Relaxed structures: TaAsBr

In a sheet of TaAsBr, every As atom was replaced by P or Sb. Each began in the structure of TaAsBr, and the atoms and the in-plane lattice relaxed within its symmetry.

A sheet of TaPBr, relaxed in PBE:
3
Lattice="1.7243 -2.9866 0 1.7243 2.9866 0 0 0 16.3713" pbc="T T F"
P 1.724 0.996 6.55
Ta 0 0 7.968
Br 1.724 0.996 9.891

A sheet of TaSbBr, relaxed in PBE:
3
Lattice="1.6556 -2.8676 0 1.6556 2.8676 0 0 0 16.5685" pbc="T T F"
Sb 1.656 0.956 6.127
Ta 0 0 8.352
Br 1.656 0.956 10.216

A sheet of TaSbBr, held on the lattice of TaAsBr, relaxed in PBE:
3
Lattice="1.7465 -3.0251 0 1.7465 3.0251 0 0 0 16.435" pbc="T T F"
Sb 1.747 1.008 6.158
Ta 0 0 8.296
Br 1.747 1.008 10.072
